Relaxed structures: Ru2NiAl2

In Ru2NiAl2, every Al atom was replaced by Si, Ga or Ge. Each began in the structure of Ru2NiAl2, and the atoms and the lattice relaxed within its symmetry.

Ru2NiSi2 (I4mm), relaxed in PBEsol (VASP):
{"group": "I4mm", "cell": {"a": 2.874, "c": 14.51}, "sites": [["Ni", "2a", 0, 0, 0.7869], ["Ru", "2a", 0, 0, 0.4061], ["Ru", "2a", 0, 0, 0.6027], ["Si", "2a", 0, 0, 0.2062], ["Si", "2a", 0, 0, 0.9981]]}

Ru2NiGa2 (I4mm), relaxed in PBEsol (VASP):
{"group": "I4mm", "cell": {"a": 2.951, "c": 14.731}, "sites": [["Ga", "2a", 0, 0, 0.2056], ["Ga", "2a", 0, 0, 0.9995], ["Ni", "2a", 0, 0, 0.7945], ["Ru", "2a", 0, 0, 0.3981], ["Ru", "2a", 0, 0, 0.6022]]}

Ru2NiGe2 (I4mm), relaxed in PBEsol (VASP):
{"group": "I4mm", "cell": {"a": 2.969, "c": 14.68}, "sites": [["Ge", "2a", 0, 0, 0.2083], ["Ge", "2a", 0, 0, 0.9966], ["Ni", "2a", 0, 0, 0.7904], ["Ru", "2a", 0, 0, 0.4027], ["Ru", "2a", 0, 0, 0.6021]]}

Ru2NiGa2 (I4mm), held on the lattice of Ru2NiAl2, relaxed in r2SCAN (VASP):
{"group": "I4mm", "cell": {"a": 2.956, "c": 14.65}, "sites": [["Ga", "2a", 0, 0, 0.2054], ["Ga", "2a", 0, 0, 0.9997], ["Ni", "2a", 0, 0, 0.7947], ["Ru", "2a", 0, 0, 0.3978], ["Ru", "2a", 0, 0, 0.6024]]}

Ru2NiGa2 (I4mm), held on the lattice of Ru2NiAl2, relaxed in PBEsol (VASP):
{"group": "I4mm", "cell": {"a": 2.944, "c": 14.656}, "sites": [["Ga", "2a", 0, 0, 0.2058], ["Ga", "2a", 0, 0, 0.9995], ["Ni", "2a", 0, 0, 0.7944], ["Ru", "2a", 0, 0, 0.398], ["Ru", "2a", 0, 0, 0.6023]]}
